Zn3N2 (C2/m)

Zn3N2 was built from Ca3N2 (C2/m) by replacing Ca by Zn.

How was it computed?
Structure relaxed by r2SCAN in a DFT program. Relaxed separately: PBEsol and the machine-learned potential PET-MAD-S 1.6.

Computing times, on virtual CPUs of a shared AMD EPYC server
Method | k-points | One run
r2SCAN | 9×9×4 | 2.5 min on 1 CPU
PBEsol | 9×9×4 | 90 s on 1 CPU
r2SCAN+D4 | 9×9×4 | 92 s on 1 CPU
HSEsol | 9×9×4 | 72 s on 8 CPUs
HSE06 | 9×9×4 | 70 s on 8 CPUs
PET-MAD-S 1.6 | n/a | under 1 s on 1 CPU
One run is the wall time to compute the 15-atom cell from scratch, at fixed geometry with those k-points, plus any analysis of its bands, orbitals and charges, which differs between methods.

A machine-learned potential finds that this structure, once disturbed, distorts and gains at least 124 meV per atom. The density of states is a broadened average over interpolated bands, and can be 20% or more from the value at the Fermi level itself.

Where are the atoms?
The crystal is monoclinic (C2/m). Its primitive cell in POSCAR format:
Zn3N2
1.0
0 -3.1761 0
-6.7232 1.5881 0.1038
1.6464 0 -7.7225
N Zn
6 9
Direct
0.873 0.7461 0.5076
0.127 0.2539 0.4924
0.8005 0.6011 0.8506
0.1995 0.3989 0.1494
0.528 0.056 0.8266
0.472 0.944 0.1734
0 0 0
0.9678 0.9356 0.3371
0.0322 0.0644 0.6629
0.6996 0.3993 0.6237
0.3004 0.6007 0.3763
0.6716 0.3431 0.9701
0.3284 0.6569 0.0299
0.6274 0.2548 0.2823
0.3726 0.7452 0.7177

What is known of its stability?
At 0 K, r2SCAN finds a vibration that is very soft or unstable. In r2SCAN it is unstable against its elements.

What does the calculation predict?
Formation energy (eV/atom): r2SCAN gives 0.083, PBEsol gives 0.135, PET-MAD-S 1.6 gives 0.031
Volume per atom (Å³): r2SCAN gives 10.96, PBEsol gives 10.85, PET-MAD-S 1.6 gives 10.95
Density of states within 0.4 eV of E_F (states/eV per atom): r2SCAN gives 0.03, PBEsol gives 0.03
Highest phonon at Γ (cm⁻¹): r2SCAN gives 596, PBEsol gives 579, PET-MAD-S 1.6 gives 595

It has no band gap in r2SCAN, and the states at the Fermi level are mainly N p.

What has been measured?
A sample of this composition has been made, with a cell that fits Ia-3 (quoted by Friedrich et al., 2011).